Relaxed structures: RhCo4Ni2

Biaxial strain was applied to RhCo4Ni2 in the (0001) plane. Positive strain is tensile. The atoms and the rest of the lattice relaxed, so that the only stress is the imposed one.

RhCo4Ni2 (R3m), -1.5% biaxial strain in the (0001) plane, spin-polarized, relaxed in PBE:
{"group": "R3m", "cell": {"a": 2.51, "c": 43.511}, "sites": [["Co", "3a", 0, 0, 0.4256], ["Co", "3a", 0, 0, 0.7128], ["Co", "3a", 0, 0, 0.8598], ["Co", "3a", 0, 0, 0.9997], ["Ni", "3a", 0, 0, 0.2865], ["Ni", "3a", 0, 0, 0.5727], ["Rh", "3a", 0, 0, 0.1429]]}

RhCo4Ni2 (R3m), +1.5% biaxial strain in the (0001) plane, spin-polarized, relaxed in PBE:
{"group": "R3m", "cell": {"a": 2.586, "c": 42.764}, "sites": [["Co", "3a", 0, 0, 0.0002], ["Co", "3a", 0, 0, 0.1402], ["Co", "3a", 0, 0, 0.2872], ["Co", "3a", 0, 0, 0.5744], ["Ni", "3a", 0, 0, 0.4273], ["Ni", "3a", 0, 0, 0.7134], ["Rh", "3a", 0, 0, 0.8571]]}

RhCo4Ni2 (R3m), +3% biaxial strain in the (0001) plane, spin-polarized, relaxed in PBE:
{"group": "R3m", "cell": {"a": 2.625, "c": 42.389}, "sites": [["Co", "3a", 0, 0, 0.4255], ["Co", "3a", 0, 0, 0.7127], ["Co", "3a", 0, 0, 0.8598], ["Co", "3a", 0, 0, 0.9998], ["Ni", "3a", 0, 0, 0.2866], ["Ni", "3a", 0, 0, 0.5727], ["Rh", "3a", 0, 0, 0.1429]]}

RhCo4Ni2 (R3m), +3% biaxial strain in the (0001) plane, other dimensions held, spin-polarized, relaxed in PBE:
{"group": "R3m", "cell": {"a": 2.625, "c": 43.14}, "sites": [["Co", "3a", 0, 0, 0.4256], ["Co", "3a", 0, 0, 0.7128], ["Co", "3a", 0, 0, 0.8597], ["Co", "3a", 0, 0, 0.9998], ["Ni", "3a", 0, 0, 0.2866], ["Ni", "3a", 0, 0, 0.5725], ["Rh", "3a", 0, 0, 0.1429]]}
